CsEuI3 (P63/mmc)

The starting structure is that of CsMgI3 (P63/mmc), with Mg replaced by Eu.

VASP relaxed the atoms and the lattice in PBE+U, with PBE PAW potentials (I, Cs_sv, Eu), a 520 eV cutoff, Gaussian smearing of 0.05 eV, U = 6 eV on Eu f and 3×3×3 k-points along the computed cell's own vectors. The spins are collinear and spin–orbit coupling is left out, so no moment has an orbital part. An atom's moment is the part within a sphere round it, so the atoms' moments needn't add up to the cell's. In a test, a search of spin orders like the one below ended with antiparallel spins for three in four known antiferromagnets, and with parallel ones for seven in eight ferromagnets.

Computing times, on virtual CPUs of a shared Intel Xeon server
Method | k-points | Work | Runs | Total CPU time
PBE+U (VASP) | 3×3×3 | 1 cell of 10 atoms, relaxed | 5 | 9.1 h
A total includes any relaxation, mostly from another method's geometry, and further runs for band edges, spin states, other properties or references, whose cells and meshes can differ.

A machine-learned potential finds that the relaxed structure, once disturbed, distorts and gains about 12 meV per atom or more. The PBE+U formation energy is against the pure elements, each relaxed by the same method. It includes the fitted corrections of Wang et al. (2021) that the Materials Project uses: −0.379 eV for each I. In a test on known compounds, such values lay typically 0.05 eV per atom from measured enthalpies, and over 0.18 in one case of ten. It doesn't show whether the crystal is stable against other compounds.

Property | Method and value
Net spin moment of the 10-atom cell | PBE+U gives 14.00 μB
Formation energy | PBE+U gives −1.851 eV/atom
Volume | PBE+U gives 53.07 Å³ per atom

In PBE+U the state given has parallel spins, and a gap at the computed k-points. Its spins started with sizes of 7 μB on Eu. The crystal was first relaxed from a start with parallel spins, and two other patterns of signs were then tried at that geometry. The first state is the one given. The nearest other had antiparallel spins that cancel, and lay within 1 meV per atom of Eu of it, above or below. So small a difference leaves the true order open. The relaxation kept the symmetry of the atoms and their starting spins. Any distortions of under 0.02 Å were then averaged out.

The crystal is hexagonal (P63/mmc). Its 10-atom cell in extended XYZ format, in Å:
10
Lattice="8.7194 0 0 -4.3597 7.5513 0 0 0 8.0602" pbc="T T T"
I -2.136 6.267 2.015
I 2.224 1.284 6.045
I 4.36 4.983 6.045
I 0 2.568 2.015
I 2.136 6.267 2.015
I 6.495 1.284 6.045
Cs 0 5.034 6.045
Cs 4.36 2.517 2.015
Eu 0 0 0
Eu 0 0 4.03

Spin moments in μB, in the same order of atoms:
PBE+U: −0.02 −0.02 −0.02 −0.02 −0.02 −0.02 0.00 0.00 6.74 6.74